Computed properties of RbLaSTe (R3m)

This crystal was derived from KLaSTe (R3m) by replacing K by Rb.

Method
r2SCAN: meta-GGA DFT (VASP), gave the structure
HSE06: hybrid DFT (VASP), at the r2SCAN geometry

Computing times, on virtual CPUs of a shared AMD EPYC server
Method | k-points | One run
r2SCAN (VASP) | 8×8×8 | 5.5 min on 1 CPU
HSE06 (VASP) | 4×4×4 | 6.3 min on 2 CPUs
One run is the wall time to compute the 4-atom cell from scratch, at fixed geometry with those k-points, plus any analysis of its bands, orbitals and charges, which differs between methods.

Spin-orbit coupling is left out of the properties listed below, though the crystal holds Te. The formation energy's elemental references include the S8 molecule. For the thermal conductivity, force constants were fitted to randomly displaced supercells, with k-meshes of their own, for the phonons' Boltzmann equation with three-phonon, four-phonon and isotope scattering. The crystal is perfect, ordered and at its 0 K volume, and conduction and scattering by electrons are left out. With r2SCAN or PBEsol, half of about 90 measured crystals came within a fifth and nine in ten within a factor of 2, not counting the softest and most anharmonic, for which no value is given. Where no program gave Born charges under r2SCAN, PBEsol's were used, which in eleven tests changed a value by up to 4%. A random alloy can conduct several times less than an ordered one, and tens of times less if its masses differ widely. A learned potential lacks long-range dipole forces, and is typically 10 to 25% from DFT.

Structure
The crystal is trigonal (R3m). Its primitive cell in extended XYZ format, in Å:
4
Lattice="-4.506 0 0 2.253 -3.9023 0 2.253 1.3008 8.124" pbc="T T T"
S 0 0 5.801
Rb 0 -2.602 8.12
Te 0 -2.602 2.501
La 2.253 -1.301 4.411

Stability
At 0 K, r2SCAN finds no imaginary vibration at the zone centre.

Properties
Property | r2SCAN | HSE06
Band gap (eV) | 2.07 | 2.41
Formation energy (eV/atom) | −1.956 | n/a
Volume per atom (Å³) | 35.71 | n/a
Mean lattice thermal conductivity at 300 K (W/(m K)) | 2.02 | n/a

In r2SCAN the gap is indirect; the valence edge is mainly Te p; the conduction edge is mainly La d. The hybrid DD-PBE0 in the program VASP has no result, as it needs a permittivity, and no sound one was reached.